Relaxed structures: CaIr2SiGe

One point defect at a time was put into CaIr2SiGe: Ge-on-Si antisite; Ca vacancy; Ir-on-Ge antisite. The perfect cell has 30 atoms. Its lattice was held, and the atoms relaxed.

CaIr2SiGe (P4/nmm), relaxed in PBEsol:
{"group": "P4/nmm", "origin": 2, "cell": {"a": 4.145, "c": 9.933}, "sites": [["Ca", "2c", 0.25, 0.25, 0.7525], ["Ge", "2b", 0.25, 0.75, 0.5], ["Ir", "2a", 0.25, 0.75, 0], ["Ir", "2c", 0.25, 0.25, 0.363], ["Si", "2c", 0.25, 0.25, 0.1245]]}

CaIr2SiGe (P4/nmm), relaxed in r2SCAN+D3(BJ)-ATM:
{"group": "P4/nmm", "origin": 2, "cell": {"a": 4.158, "c": 9.896}, "sites": [["Ca", "2c", 0.25, 0.25, 0.7517], ["Ge", "2b", 0.25, 0.75, 0.5], ["Ir", "2a", 0.25, 0.75, 0], ["Ir", "2c", 0.25, 0.25, 0.3631], ["Si", "2c", 0.25, 0.25, 0.1241]]}

A neutral Ge-on-Si antisite in CaIr2SiGe (P4/nmm), 30-atom cell, relaxed in r2SCAN:
{"group": "Cmm2", "cell": {"a": 5.899, "b": 17.697, "c": 9.919}, "sites": [["Ca", "2a", 0, 0, 0.2503], ["Ca", "2b", 0, 0.5, 0.7505], ["Ca", "4e", 0, 0.1669, 0.7527], ["Ca", "4e", 0, 0.3333, 0.2484], ["Ge", "2a", 0, 0, 0.8703], ["Ge", "4c", 0.25, 0.25, 0.5018], ["Ge", "8f", 0.248, 0.4152, 0.4974], ["Ir", "2a", 0, 0, 0.6253], ["Ir", "2b", 0, 0.5, 0.3634], ["Ir", "4c", 0.25, 0.25, 0.0012], ["Ir", "4e", 0, 0.1683, 0.3632], ["Ir", "4e", 0, 0.3332, 0.6381], ["Ir", "8f", 0.2472, 0.4157, 0.0028], ["Si", "2b", 0, 0.5, 0.1251], ["Si", "4e", 0, 0.1666, 0.1244], ["Si", "4e", 0, 0.3332, 0.8773]]}

A neutral Ge-on-Si antisite in CaIr2SiGe (P4/nmm), 30-atom cell, relaxed in PBEsol:
{"group": "Cmm2", "cell": {"a": 5.861, "b": 17.584, "c": 9.933}, "sites": [["Ca", "2a", 0, 0, 0.2494], ["Ca", "2b", 0, 0.5, 0.7512], ["Ca", "4e", 0, 0.1671, 0.7536], ["Ca", "4e", 0, 0.3334, 0.2476], ["Ge", "2a", 0, 0, 0.8694], ["Ge", "4c", 0.25, 0.25, 0.5024], ["Ge", "8f", 0.2483, 0.4152, 0.4971], ["Ir", "2a", 0, 0, 0.6256], ["Ir", "2b", 0, 0.5, 0.363], ["Ir", "4c", 0.25, 0.25, 0.0013], ["Ir", "4e", 0, 0.1686, 0.3629], ["Ir", "4e", 0, 0.3335, 0.6386], ["Ir", "8f", 0.2474, 0.4158, 0.0028], ["Si", "2b", 0, 0.5, 0.1257], ["Si", "4e", 0, 0.1666, 0.125], ["Si", "4e", 0, 0.3332, 0.8767]]}

A neutral Ca vacancy in CaIr2SiGe (P4/nmm), 30-atom cell, relaxed in r2SCAN:
{"group": "Cmm2", "cell": {"a": 5.899, "b": 17.697, "c": 9.919}, "sites": [["Ca", "2b", 0, 0.5, 0.7544], ["Ca", "4e", 0, 0.1658, 0.753], ["Ca", "4e", 0, 0.3325, 0.2473], ["Ge", "4c", 0.25, 0.25, 0.4952], ["Ge", "8f", 0.2481, 0.0816, 0.4988], ["Ir", "2a", 0, 0, 0.6403], ["Ir", "2b", 0, 0.5, 0.3643], ["Ir", "4c", 0.25, 0.25, 0.9986], ["Ir", "4e", 0, 0.1642, 0.3618], ["Ir", "4e", 0, 0.333, 0.6343], ["Ir", "8f", 0.2498, 0.0831, 0.0029], ["Si", "2a", 0, 0, 0.8805], ["Si", "2b", 0, 0.5, 0.1248], ["Si", "4e", 0, 0.1665, 0.123], ["Si", "4e", 0, 0.3355, 0.8772]]}

A neutral Ca vacancy in CaIr2SiGe (P4/nmm), 30-atom cell, relaxed in PBEsol:
{"group": "Cmm2", "cell": {"a": 5.861, "b": 17.584, "c": 9.933}, "sites": [["Ca", "2b", 0, 0.5, 0.7548], ["Ca", "4e", 0, 0.1658, 0.7538], ["Ca", "4e", 0, 0.3324, 0.2464], ["Ge", "4c", 0.25, 0.25, 0.4953], ["Ge", "8f", 0.2482, 0.0818, 0.4989], ["Ir", "2a", 0, 0, 0.6406], ["Ir", "2b", 0, 0.5, 0.364], ["Ir", "4c", 0.25, 0.25, 0.9986], ["Ir", "4e", 0, 0.1644, 0.3614], ["Ir", "4e", 0, 0.3329, 0.635], ["Ir", "8f", 0.2499, 0.083, 0.0026], ["Si", "2a", 0, 0, 0.8795], ["Si", "2b", 0, 0.5, 0.1258], ["Si", "4e", 0, 0.1663, 0.1236], ["Si", "4e", 0, 0.3354, 0.8764]]}

A neutral Ir-on-Ge antisite in CaIr2SiGe (P4/nmm), 30-atom cell, relaxed in r2SCAN:
{"group": "C222", "cell": {"a": 5.899, "b": 17.697, "c": 9.919}, "sites": [["Ca", "4k", 0.25, 0.25, 0.2501], ["Ca", "8l", 0.2487, 0.0827, 0.7533], ["Ge", "2c", 0, 0.5, 0.5], ["Ge", "4h", 0, 0.1624, 0.5], ["Ge", "4h", 0, 0.3327, 0.5], ["Ir", "2a", 0, 0, 0], ["Ir", "2b", 0, 0.5, 0], ["Ir", "2d", 0, 0, 0.5], ["Ir", "4g", 0, 0.167, 0], ["Ir", "4g", 0, 0.3327, 0], ["Ir", "4k", 0.25, 0.25, 0.6344], ["Ir", "8l", 0.2403, 0.4149, 0.3604], ["Si", "4k", 0.25, 0.25, 0.8759], ["Si", "8l", 0.2483, 0.4162, 0.1233]]}

A neutral Ir-on-Ge antisite in CaIr2SiGe (P4/nmm), 30-atom cell, relaxed in PBEsol:
{"group": "C222", "cell": {"a": 5.861, "b": 17.584, "c": 9.933}, "sites": [["Ca", "4k", 0.25, 0.25, 0.2494], ["Ca", "8l", 0.2487, 0.0826, 0.7538], ["Ge", "2c", 0, 0.5, 0.5], ["Ge", "4h", 0, 0.1624, 0.5], ["Ge", "4h", 0, 0.3328, 0.5], ["Ir", "2a", 0, 0, 0], ["Ir", "2b", 0, 0.5, 0], ["Ir", "2d", 0, 0, 0.5], ["Ir", "4g", 0, 0.1671, 0], ["Ir", "4g", 0, 0.3327, 0], ["Ir", "4k", 0.25, 0.25, 0.6348], ["Ir", "8l", 0.2404, 0.415, 0.3598], ["Si", "4k", 0.25, 0.25, 0.875], ["Si", "8l", 0.2485, 0.4162, 0.1238]]}

A neutral Ir-on-Ge antisite in CaIr2SiGe (P4/nmm), 30-atom cell, relaxed in r2SCAN+D3(BJ)-ATM:
{"group": "C222", "cell": {"a": 5.88, "b": 17.64, "c": 9.896}, "sites": [["Ca", "4k", 0.25, 0.25, 0.2498], ["Ca", "8l", 0.2488, 0.0826, 0.7533], ["Ge", "2c", 0, 0.5, 0.5], ["Ge", "4h", 0, 0.1624, 0.5], ["Ge", "4h", 0, 0.3327, 0.5], ["Ir", "2a", 0, 0, 0], ["Ir", "2b", 0, 0.5, 0], ["Ir", "2d", 0, 0, 0.5], ["Ir", "4g", 0, 0.167, 0], ["Ir", "4g", 0, 0.3328, 0], ["Ir", "4k", 0.25, 0.25, 0.6348], ["Ir", "8l", 0.2401, 0.4148, 0.3601], ["Si", "4k", 0.25, 0.25, 0.8758], ["Si", "8l", 0.2483, 0.4162, 0.1234]]}
